Computed properties of CaMnAs (P4/nmm)

This crystal was modelled from BaMnP (P4/nmm) by replacing P by As, then replacing Ba by Ca.

rVV10: plane-wave DFT (our DFT code), gave the structure
HSE06+D3(BJ): hybrid DFT (our DFT code), relaxed for itself
r2SCAN+D3(BJ): meta-GGA DFT (our DFT code), relaxed for itself
LDA: plane-wave DFT (VASP), at the rVV10 geometry

Computing times, on virtual CPUs of a shared AMD EPYC server
Method | k-points | One run
rVV10 (our DFT code) | 10×10×4 | 49 s on 1 CPU
LDA (VASP) | 10×10×4 | not given
r2SCAN+D3(BJ) (our DFT code) | 10×10×4 | 58 s on 1 CPU
HSE06+D3(BJ) (our DFT code) | 8×8×3 | 63 s on 6 CPUs
HSE06+D3(BJ) (VASP) | 8×8×4 | not given
PBEsol+DMFT (w2dynamics) | 10×10×6 | not given
One run is the wall time to compute the 6-atom cell from scratch, at fixed geometry with those k-points, plus any analysis of its bands, orbitals and charges, which differs between methods. HSE06+D3(BJ) (VASP) takes its exact exchange from every second k-point along each axis. DMFT's k-points and times are for primitive cells, which can have fewer atoms, and one run covers its bands and all the iterations of its loop.

The cell's proportions changed by 41% as it relaxed. The formation energy's elemental references include antiferromagnetic fcc Mn. HSE06+D3(BJ) (our DFT code): In tests on layered crystals, this functional made a layer's own lattice about 1% too small, and put the layers about 3% too close. HSE06+D3(BJ) tends to make a metal's bands too wide and its moments too large, so a GGA is often nearer to measurement. The density of states is a broadened average over interpolated bands, and can be 20% or more from the value at the Fermi level itself. Bulk CaMnAs was computed with parallel spins. At its relaxed geometry under rVV10, the lower of two antiparallel starts ends within 15 meV per magnetic atom, so the true order is left open. The geometry comes from the rVV10 functional, which tends to make lattice constants too large, by up to about 3%.

The crystal is tetragonal (P4/nmm). Its primitive cell in fractional coordinates:
a, b, c = 3.961, 3.961, 7.38 Å; α, β, γ = 90°, 90°, 90°
As 0.5 0 0.7895
As 0 0.5 0.2105
Mn 0 0 0
Mn 0.5 0.5 0
Ca 0.5 0 0.3323
Ca 0 0.5 0.6677

Property | Method and value
Formation energy (eV/atom) | rVV10 gives −0.548
Spin moment per atom (μB) | rVV10 gives 0.70, HSE06+D3(BJ) gives 1.33, r2SCAN+D3(BJ) gives 1.33, LDA gives 0.70
Volume per atom (Å³) | rVV10 gives 19.30
Bulk modulus (GPa) | rVV10 gives 64
Density of states at E_F (states/eV per atom) | rVV10 gives 0.40, HSE06+D3(BJ) gives 0.15, r2SCAN+D3(BJ) gives 0.32, LDA gives 0.54
Shear modulus (GPa) | rVV10 gives 44
Highest phonon at Γ (cm⁻¹) | rVV10 gives 252

It has no band gap in rVV10. It has none in HSE06+D3(BJ) either. Dynamical mean-field theory (PBEsol+DMFT in w2dynamics; U = 6 eV and J = 0.76 eV on Mn d; a static U of 2 eV on As p) describes the paramagnet at 600 K. Such results depend on U and J, and some true Mott insulators stay metals. The paramagnet is a bad metal, in which d electrons of Mn scatter too strongly to form quasiparticles, so it has no mass enhancement. It has unscreened d moments of up to 3.2 μB.

At 0 K, rVV10 finds no imaginary vibration at the zone centre.